Relaxed structures: Ti3Co2Au3

Hydrostatic pressure was applied to Ti3Co2Au3. The atoms and the lattice relaxed at each pressure.

Ti3Co2Au3 (P-62m), at 2 GPa, relaxed in r2SCAN (VASP):
{"group": "P-62m", "cell": {"a": 6.814, "c": 2.938}, "sites": [["Au", "3g", 0, 0.2371, 0.5], ["Co", "2d", "1/3", "2/3", 0.5], ["Ti", "3f", 0, 0.58, 0]]}

Ti3Co2Au3 (P-62m), at 2 GPa, relaxed in PBEsol (VASP):
{"group": "P-62m", "cell": {"a": 6.757, "c": 2.918}, "sites": [["Au", "3g", 0, 0.2371, 0.5], ["Co", "2d", "1/3", "2/3", 0.5], ["Ti", "3f", 0, 0.5806, 0]]}

Ti3Co2Au3 (P-62m), at 4 GPa, relaxed in r2SCAN (VASP):
{"group": "P-62m", "cell": {"a": 6.794, "c": 2.924}, "sites": [["Au", "3g", 0, 0.237, 0.5], ["Co", "2d", "1/3", "2/3", 0.5], ["Ti", "3f", 0, 0.5804, 0]]}

Ti3Co2Au3 (P-62m), at 4 GPa, relaxed in PBEsol (VASP):
{"group": "P-62m", "cell": {"a": 6.738, "c": 2.904}, "sites": [["Au", "3g", 0, 0.237, 0.5], ["Co", "2d", "1/3", "2/3", 0.5], ["Ti", "3f", 0, 0.5811, 0]]}

Ti3Co2Au3 (P-62m), at 8 GPa, relaxed in r2SCAN (VASP):
{"group": "P-62m", "cell": {"a": 6.756, "c": 2.899}, "sites": [["Au", "3g", 0, 0.2369, 0.5], ["Co", "2d", "1/3", "2/3", 0.5], ["Ti", "3f", 0, 0.5811, 0]]}

Ti3Co2Au3 (P-62m), at 8 GPa, relaxed in PBEsol (VASP):
{"group": "P-62m", "cell": {"a": 6.704, "c": 2.878}, "sites": [["Au", "3g", 0, 0.2369, 0.5], ["Co", "2d", "1/3", "2/3", 0.5], ["Ti", "3f", 0, 0.5818, 0]]}
